Relaxed structures: AgSi4

Films of AgSi4 with (100) faces were cut to different thicknesses. Each has the bulk's composition, and bare surfaces. The in-plane lattice was held at the bulk's, and all atoms relaxed.

The (100) surface of AgSi4 (Fmmm), 4.9 Å film, relaxed in PBEsol:
10
Lattice="6.0836 0 0 -3.0418 5.7726 0 0 0 15.4566" pbc="T T F"
Ag 3.042 0.093 6.246
Si 1.203 1.824 6.557
Si 4.88 1.824 6.557
Si -1.838 4.135 6.557
Si 1.838 4.135 6.557
Si 1.838 1.824 8.9
Si 4.245 1.824 8.9
Si -1.203 4.135 8.9
Si 1.203 4.135 8.9
Ag 0 0.093 9.21

The (100) surface of AgSi4 (Fmmm), 7.4 Å film, relaxed in PBEsol:
15
Lattice="6.0836 0 0 -3.0418 5.7726 0 0 0 17.9132" pbc="T T F"
Ag 3.042 0.093 6.106
Si 1.216 1.768 6.647
Si 4.868 1.768 6.647
Si -1.826 4.19 6.647
Si 1.826 4.19 6.647
Ag 0 0.093 8.957
Si 1.88 1.836 8.957
Si 4.204 1.836 8.957
Si -1.162 4.122 8.957
Si 1.162 4.122 8.957
Si 1.216 1.768 11.266
Si 4.868 1.768 11.266
Si -1.826 4.19 11.266
Si 1.826 4.19 11.266
Ag 3.042 0.093 11.807

The (100) surface of AgSi4 (Fmmm), 9.8 Å film, relaxed in PBEsol:
20
Lattice="6.0836 0 0 -3.0418 5.7726 0 0 0 20.3699" pbc="T T F"
Ag 3.042 0.093 6.071
Si 1.226 1.781 6.593
Si 4.857 1.781 6.593
Si -1.815 4.177 6.593
Si 1.815 4.177 6.593
Ag 0 0.093 8.542
Si 1.863 1.829 9.012
Si 4.221 1.829 9.012
Si -1.179 4.13 9.012
Si 1.179 4.13 9.012
Si 1.179 1.829 11.358
Si 4.905 1.829 11.358
Si -1.863 4.13 11.358
Si 1.863 4.13 11.358
Ag 3.042 0.093 11.828
Si 1.815 1.781 13.777
Si 4.268 1.781 13.777
Si -1.226 4.177 13.777
Si 1.226 4.177 13.777
Ag 0 0.093 14.299
